Relaxed structures: HfSnSe4

A uniaxial stress strained a sheet of HfSnSe4 along a shortest lattice vector. Positive strain is tensile. The atoms and the rest of the lattice relaxed, so that the only stress is the imposed one.

A sheet of HfSnSe4, relaxed in PBE (GPAW):
6
Lattice="3.7528 0 0 0 6.7741 0 0 0 16.1742" pbc="T T F"
Se 1.876 1.182 6.499
Se 0 4.462 6.491
Sn 0 0 8.087
Hf 1.876 3.387 8.087
Se 0 2.312 9.683
Se 1.876 5.592 9.675

A sheet of HfSnSe4, -2% uniaxial strain along a shortest lattice vector, relaxed in PBE (GPAW):
6
Lattice="3.6776 0 0 0 6.8039 0 0 0 16.1742" pbc="T T F"
Se 1.839 1.194 6.491
Se 0 4.492 6.477
Sn 0 0 8.087
Hf 1.839 3.402 8.087
Se 0 2.312 9.697
Se 1.839 5.61 9.683

A sheet of HfSnSe4, -1% uniaxial strain along a shortest lattice vector, relaxed in PBE (GPAW):
6
Lattice="3.7151 0 0 0 6.79 0 0 0 16.1742" pbc="T T F"
Se 1.858 1.188 6.495
Se 0 4.478 6.484
Sn 0 0 8.087
Hf 1.858 3.395 8.087
Se 0 2.312 9.69
Se 1.858 5.602 9.679

A sheet of HfSnSe4, +1% uniaxial strain along a shortest lattice vector, relaxed in PBE (GPAW):
6
Lattice="3.7902 0 0 0 6.7506 0 0 0 16.1742" pbc="T T F"
Se 1.895 1.17 6.502
Se 0 4.44 6.497
Sn 0 0 8.087
Hf 1.895 3.375 8.087
Se 0 2.311 9.677
Se 1.895 5.581 9.672

A sheet of HfSnSe4, +2% uniaxial strain along a shortest lattice vector, relaxed in PBE (GPAW):
6
Lattice="3.8277 0 0 0 6.7191 0 0 0 16.1742" pbc="T T F"
Se 1.914 1.151 6.506
Se 0 4.411 6.503
Sn 0 0 8.087
Hf 1.914 3.36 8.087
Se 0 2.309 9.671
Se 1.914 5.568 9.668

A sheet of HfSnSe4, +2% uniaxial strain along a shortest lattice vector, other dimensions held, relaxed in PBE (GPAW):
6
Lattice="3.8277 0 0 0 6.7741 0 0 0 16.1742" pbc="T T F"
Se 1.914 1.166 6.513
Se 0 4.45 6.509
Sn 0 0 8.087
Hf 1.914 3.387 8.087
Se 0 2.324 9.665
Se 1.914 5.608 9.661
